Relaxed structures: LaAu2ZnAl2

In LaAu2ZnAl2, one Au atom in 8 was replaced by Ni, Ga or Cd. All runs used one cell of 24 atoms, in which the atoms and the lattice relaxed.

LaAu2ZnAl2 (C2/m), relaxed in r2SCAN:
{"group": "C2/m", "cell": {"a": 7.611, "b": 4.398, "c": 7.221, "beta": 90.03}, "sites": [["Al", "4i", 0.1666, 0.5, 0.3218], ["Au", "4i", 0.1668, 0.5, 0.7033], ["La", "2a", 0, 0, 0], ["Zn", "2c", 0, 0, 0.5]]}

LaAu2ZnAl2 (C2/m), relaxed in PBEsol:
{"group": "C2/m", "cell": {"a": 7.591, "b": 4.388, "c": 7.085, "beta": 90.01}, "sites": [["Al", "4i", 0.1666, 0.5, 0.3152], ["Au", "4i", 0.1669, 0.5, 0.703], ["La", "2a", 0, 0, 0], ["Zn", "2c", 0, 0, 0.5]]}

LaAu2ZnAl2 (C2/m), relaxed in HSE06:
{"group": "C2/m", "cell": {"a": 7.643, "b": 4.414, "c": 7.212, "beta": 90.11}, "sites": [["Al", "4i", 0.1671, 0.5, 0.3121], ["Au", "4i", 0.1663, 0.5, 0.6979], ["La", "2a", 0, 0, 0], ["Zn", "2c", 0, 0, 0.5]]}

LaAu2ZnAl2 (C2/m), relaxed in HISS:
{"group": "C2/m", "cell": {"a": 7.622, "b": 4.405, "c": 7.223, "beta": 90.02}, "sites": [["Al", "4i", 0.1664, 0.5, 0.6862], ["Au", "4i", 0.167, 0.5, 0.3026], ["La", "2a", 0, 0, 0], ["Zn", "2c", 0, 0, 0.5]]}

Ni substituting for Au in LaAu2ZnAl2 (C2/m), 1 in 8, relaxed in r2SCAN:
24
Lattice="-2.1844 -3.7832 -7.2058 2.1842 3.7833 -7.2058 4.3638 -7.5638 0.0001" pbc="T T T"
Al 2.285 -6.243 -12.107
Zn 4.367 -7.476 -10.87
Zn 2.256 -3.825 -10.868
Al 2.188 -8.83 -9.605
Al -0.006 -5.041 -9.57
Al 4.369 -5.045 -9.582
Al 2.178 -1.258 -9.57
Au 2.174 -6.31 -9.302
Au 0.002 -2.523 -9.319
Au 4.367 -2.511 -9.302
Au 2.192 1.256 -9.281
La 2.18 -11.315 -7.18
La 0.025 -7.581 -7.184
La 4.336 -7.581 -7.18
La 2.18 -3.781 -7.193
Au 0.017 -5.032 -5.079
Au 4.342 -5.029 -5.097
Au 2.182 -1.282 -5.079
Al 2.181 -6.425 -4.902
Al -0.107 -2.461 -4.898
Ni 2.179 -8.824 -4.843
Al 2.181 1.263 -4.816
Zn 4.29 -7.611 -3.664
Zn 2.177 -3.779 -3.655

Ni substituting for Au in LaAu2ZnAl2 (C2/m), 1 in 8, relaxed in PBEsol:
24
Lattice="-2.1791 -3.774 -7.0713 2.1789 3.7742 -7.0713 4.3518 -7.5447 0.0001" pbc="T T T"
Al 2.28 -6.227 -11.913
Zn 4.353 -7.472 -10.66
Zn 2.238 -3.808 -10.657
Al 2.177 -8.805 -9.38
Al 4.359 -5.033 -9.377
Al -0.008 -5.033 -9.339
Al 2.176 -1.251 -9.339
Au 0.004 -2.519 -9.183
Au 2.172 -6.289 -9.126
Au 4.353 -2.511 -9.126
Au 2.183 1.256 -9.083
La 0.034 -7.568 -7.052
La 2.171 -3.77 -7.054
La 2.178 -11.272 -7.049
La 4.314 -7.572 -7.049
Au 0.02 -5.016 -4.983
Au 4.327 -5.014 -5.005
Au 2.175 -1.283 -4.983
Ni 2.172 -8.802 -4.775
Al 2.175 -6.409 -4.841
Al -0.107 -2.454 -4.819
Al 2.176 1.26 -4.82
Zn 4.29 -7.582 -3.588
Zn 2.172 -3.77 -3.582

Ni substituting for Au in LaAu2ZnAl2 (C2/m), 1 in 8, relaxed in HSE06:
24
Lattice="-2.193 -3.7966 -7.207 2.1915 3.7975 -7.207 4.3804 -7.5918 0.0009" pbc="T T T"
Al 2.309 -6.258 -12.161
Ni 4.379 -5.06 -11.956
Zn 4.384 -7.517 -10.856
Zn 2.251 -3.831 -10.853
Al 2.19 -8.859 -9.537
Al -0.004 -5.061 -9.497
Al 4.382 -5.061 -9.499
Al 2.189 -1.263 -9.497
Au 0.001 -2.532 -9.423
Au 2.183 -6.33 -9.338
Au 4.381 -2.523 -9.338
Au 2.197 1.263 -9.338
La 2.193 -11.362 -7.197
La 0.016 -7.604 -7.202
La 4.359 -7.61 -7.197
La 2.183 -3.792 -7.182
Au 4.353 -5.045 -5.057
Al 2.19 -6.465 -4.954
Au 0.022 -5.05 -5.043
Al -0.121 -2.461 -4.96
Au 2.192 -1.291 -5.043
Al 2.188 1.268 -4.936
Zn 2.185 -3.793 -3.657
Zn 4.318 -7.633 -3.649

Ni substituting for Au in LaAu2ZnAl2 (C2/m), 1 in 8, relaxed in HISS:
24
Lattice="-2.1882 -3.7874 -7.2149 2.1859 3.7887 -7.2149 4.3705 -7.574 0.0014" pbc="T T T"
Al 2.307 -6.24 -12.161
Ni 4.368 -5.047 -11.955
Zn 4.373 -7.504 -10.864
Zn 2.242 -3.82 -10.862
Al 2.185 -8.837 -9.549
Al -0.004 -5.05 -9.514
Al 4.372 -5.05 -9.521
Al 2.184 -1.26 -9.514
Au 2.178 -6.314 -9.359
Au 0.001 -2.526 -9.447
Au 4.37 -2.517 -9.359
Au 2.192 1.26 -9.36
La 2.188 -11.336 -7.205
La 0.015 -7.585 -7.212
La 4.35 -7.591 -7.205
La 2.178 -3.783 -7.189
Au 4.343 -5.033 -5.055
Au 0.022 -5.037 -5.043
Al -0.126 -2.453 -4.952
Au 2.186 -1.288 -5.043
Al 2.185 -6.454 -4.946
Al 2.182 1.265 -4.939
Zn 2.18 -3.784 -3.662
Zn 4.312 -7.612 -3.649

Ga substituting for Au in LaAu2ZnAl2 (C2/m), 1 in 8, relaxed in r2SCAN (doubtful: the result may have an error that comes from the set-up or the analysis):
24
Lattice="-2.1948 -3.7957 -7.2082 2.1897 3.7986 -7.2082 4.393 -7.5991 0.0033" pbc="T T T"
Al 2.25 -6.293 -12.063
Zn 2.145 -3.77 -10.786
Zn -0.015 -0.053 -10.77
Al 4.384 -5.062 -9.745
Au 2.207 -6.322 -9.355
Al 0.002 -5.069 -9.447
Au -0.003 -2.529 -9.362
Au 4.386 -2.547 -9.355
Al 2.198 -1.264 -9.447
Au 2.177 1.275 -9.403
Al 2.189 -8.858 -9.31
La 2.217 -3.812 -7.201
La 0.034 0.046 -7.198
La 4.35 0.02 -7.184
La 2.169 3.745 -7.198
Ga 2.201 -8.865 -5.515
Au 4.366 -5.052 -4.973
Au 0.026 -5.044 -5.02
Au 2.189 -1.298 -5.02
Al 2.193 -6.397 -4.855
Al -0.051 -2.502 -4.889
Al 2.194 1.264 -4.935
Zn 2.21 -3.807 -3.582
Zn 0.041 0.038 -3.562

Ga substituting for Au in LaAu2ZnAl2 (C2/m), 1 in 8, relaxed in PBEsol (doubtful: the result may have an error that comes from the set-up or the analysis):
24
Lattice="-2.1944 -3.7813 -7.0689 2.1775 3.7911 -7.0689 4.3841 -7.5794 0.0104" pbc="T T T"
Al 2.239 -6.264 -11.873
Zn 2.147 -3.763 -10.577
Zn -0.026 -0.039 -10.559
Al 4.368 -5.046 -9.471
Au 2.171 1.271 -9.255
Au 2.194 -6.311 -9.184
Al 0.001 -5.045 -9.223
Au -0.012 -2.517 -9.162
Au 4.376 -2.531 -9.184
Al 2.184 -1.264 -9.223
Al 2.183 -8.833 -9.008
La 2.219 -3.805 -7.056
La 0.05 0.076 -7.053
La 2.145 3.705 -7.053
La 4.31 0.036 -7.043
Ga 2.187 -8.835 -5.498
Au 0.025 -5.022 -4.928
Al -0.066 -2.486 -4.864
Au 2.176 -1.297 -4.928
Al 2.181 -6.384 -4.804
Au 4.349 -5.035 -4.84
Al 2.186 1.262 -4.835
Zn 2.204 -3.796 -3.506
Zn 0.029 0.037 -3.491

Ga substituting for Au in LaAu2ZnAl2 (C2/m), 1 in 8, relaxed in HSE06 (doubtful: the result may have an error that comes from the set-up or the analysis):
24
Lattice="-2.2051 -3.8077 -7.207 2.195 3.8135 -7.207 4.4078 -7.6256 0.0063" pbc="T T T"
Zn 2.17 -3.793 -10.787
Zn -0.02 -0.033 -10.767
Al 4.395 -5.078 -9.577
Au 2.188 1.277 -9.465
Au 2.204 -6.354 -9.409
Al 0 -5.078 -9.384
Au -0.009 -2.535 -9.382
Au 4.405 -2.542 -9.409
Al 2.198 -1.271 -9.384
Al 2.199 -8.891 -9.213
La 2.225 -3.825 -7.203
La 4.355 0.026 -7.187
La 0.039 0.056 -7.19
La 2.171 3.749 -7.19
Ga 2.201 -8.892 -5.526
Au 0.02 -5.062 -5.001
Au 4.384 -5.071 -4.95
Al -0.043 -2.515 -4.959
Au 2.193 -1.297 -5.001
Al 2.203 1.269 -4.956
Al 2.197 -6.404 -4.917
Al 4.444 -2.511 -4.917
Zn 2.216 -3.82 -3.57
Zn 0.023 0.031 -3.56

Ga substituting for Au in LaAu2ZnAl2 (C2/m), 1 in 8, relaxed in HISS (doubtful: the result may have an error that comes from the set-up or the analysis):
24
Lattice="-2.1988 -3.7985 -7.2119 2.1902 3.8035 -7.2119 4.3982 -7.6073 0.0055" pbc="T T T"
Al 2.243 -6.3 -12.122
Zn 2.156 -3.779 -10.788
Zn -0.018 -0.042 -10.768
Al 4.385 -5.066 -9.633
Au 2.183 1.274 -9.478
Au 2.201 -6.338 -9.418
Al 0.001 -5.067 -9.396
Au -0.008 -2.529 -9.392
Au 4.395 -2.538 -9.418
Al 2.194 -1.268 -9.396
Al 2.195 -8.869 -9.228
La 2.222 -3.817 -7.208
La 4.346 0.025 -7.192
La 0.039 0.057 -7.197
La 2.165 3.739 -7.197
Ga 2.199 -8.872 -5.533
Au 0.023 -5.049 -4.994
Al -0.048 -2.507 -4.957
Au 2.19 -1.296 -4.994
Al 2.198 1.265 -4.957
Al 2.193 -6.397 -4.91
Au 4.373 -5.059 -4.94
Zn 2.211 -3.811 -3.572
Zn 0.032 0.034 -3.556

Cd substituting for Au in LaAu2ZnAl2 (C2/m), 1 in 8, relaxed in r2SCAN:
24
Lattice="-2.2029 -3.8226 -7.2388 2.209 3.819 -7.2388 4.4158 -7.6439 -0.0038" pbc="T T T"
Zn 2.218 -3.828 -10.851
Zn 4.403 -7.651 -10.832
Al 0.004 -5.089 -9.558
Al 2.203 -1.28 -9.558
Al 4.412 -5.094 -9.461
Au 2.204 1.275 -9.468
Al 2.216 -8.921 -9.416
Au 2.21 -6.372 -9.446
Au 0.002 -2.548 -9.39
Au 4.418 -2.549 -9.446
La 2.219 -3.828 -7.263
La 4.368 0.025 -7.261
La 0.053 0.037 -7.24
La 2.201 3.757 -7.24
Cd 2.215 -8.921 -5.26
Au -0.006 -5.103 -5.09
Au 2.211 -1.264 -5.09
Au 4.433 -5.107 -5.025
Al 2.21 -6.302 -4.932
Al 0.07 -2.588 -4.937
Al 4.357 -2.583 -4.932
Al 2.217 1.267 -4.895
Zn 4.413 -7.627 -3.594
Zn 2.225 -3.832 -3.595

Cd substituting for Au in LaAu2ZnAl2 (C2/m), 1 in 8, relaxed in PBEsol:
24
Lattice="-2.2001 -3.8113 -7.1009 2.2007 3.811 -7.1009 4.402 -7.6231 -0.0003" pbc="T T T"
Zn 4.386 -7.629 -10.622
Zn 2.207 -3.815 -10.642
Au 2.202 -6.357 -9.268
Al 0.003 -5.075 -9.325
Au 4.406 -2.54 -9.268
Al 2.196 -1.276 -9.325
Au 2.195 1.273 -9.307
Al 2.204 -8.895 -9.164
Al 4.396 -5.079 -9.249
Au -0.004 -2.539 -9.195
La 2.214 -3.819 -7.127
La 0.062 0.049 -7.1
La 4.34 0.035 -7.116
La 2.189 3.733 -7.1
Cd 2.203 -8.894 -5.19
Au -0.008 -5.086 -4.981
Au 2.2 -1.261 -4.981
Al 2.2 -6.291 -4.887
Au 4.414 -5.089 -4.904
Al 0.058 -2.574 -4.911
Al 4.348 -2.57 -4.887
Al 2.208 1.266 -4.826
Zn 4.399 -7.606 -3.521
Zn 2.215 -3.82 -3.531

Cd substituting for Au in LaAu2ZnAl2 (C2/m), 1 in 8, relaxed in HSE06:
24
Lattice="-2.2152 -3.8339 -7.2389 2.2126 3.8354 -7.2389 4.4296 -7.6702 0.0015" pbc="T T T"
Zn 4.412 -7.685 -10.821
Zn 2.208 -3.831 -10.844
Au 2.217 -6.394 -9.488
Al 0 -5.107 -9.483
Au 4.432 -2.557 -9.488
Al 2.209 -1.281 -9.483
Au 2.205 1.283 -9.516
Al 4.423 -5.11 -9.401
Au -0.005 -2.553 -9.421
Al 2.216 -8.949 -9.334
La 2.225 -3.841 -7.268
La 4.376 0.03 -7.253
La 0.051 0.044 -7.237
La 2.201 3.769 -7.237
Cd 2.216 -8.949 -5.241
Al 2.212 -6.314 -4.995
Au -0.012 -5.117 -5.043
Au 4.442 -5.121 -4.983
Al 0.07 -2.597 -5.005
Al 4.36 -2.593 -4.995
Au 2.212 -1.266 -5.043
Al 2.219 1.275 -4.963
Zn 4.435 -7.648 -3.582
Zn 2.228 -3.843 -3.591

Cd substituting for Au in LaAu2ZnAl2 (C2/m), 1 in 8, relaxed in HISS:
24
Lattice="-2.2097 -3.8254 -7.2468 2.2081 3.8264 -7.2468 4.42 -7.6531 0.001" pbc="T T T"
Zn 2.2 -3.821 -10.854
Zn 4.404 -7.672 -10.831
Au 2.212 -6.38 -9.503
Al 0.001 -5.096 -9.502
Au 4.422 -2.551 -9.503
Al 2.205 -1.279 -9.502
Au 2.201 1.28 -9.533
Al 2.212 -8.929 -9.358
Al 4.414 -5.099 -9.432
Au -0.004 -2.548 -9.436
La 2.223 -3.834 -7.276
La 4.369 0.028 -7.261
La 0.049 0.044 -7.246
La 2.195 3.762 -7.246
Cd 2.212 -8.929 -5.239
Al 2.208 -6.3 -4.991
Au -0.011 -5.106 -5.041
Au 4.433 -5.11 -4.978
Al 0.071 -2.591 -5.005
Al 4.351 -2.588 -4.991
Au 2.207 -1.264 -5.041
Al 2.214 1.272 -4.963
Zn 4.429 -7.631 -3.585
Zn 2.222 -3.834 -3.597
